Relaxed structures: Cu2InAlS4

In Cu2InAlS4, a fraction x of the In atoms was replaced by Ga. Every composition used one cell of 16 atoms with 2 of these sites, and the atoms and the lattice relaxed.

Cu4InGaAl2S8 (Amm2), relaxed in PBEsol (VASP):
{"group": "Amm2", "cell": {"a": 7.51, "b": 7.505, "c": 10.643}, "sites": [["Al", "2a", 0, 0, 0.4981], ["Al", "2b", 0.5, 0, 0.0023], ["Cu", "8f", 0.2445, 0.2458, 0.7499], ["Ga", "2a", 0, 0, 0.0002], ["In", "2b", 0.5, 0, 0.4994], ["S", "4c", 0.2333, 0, 0.3652], ["S", "4c", 0.2526, 0, 0.8746], ["S", "4d", 0, 0.2459, 0.6243], ["S", "4e", 0.5, 0.2352, 0.136]]}
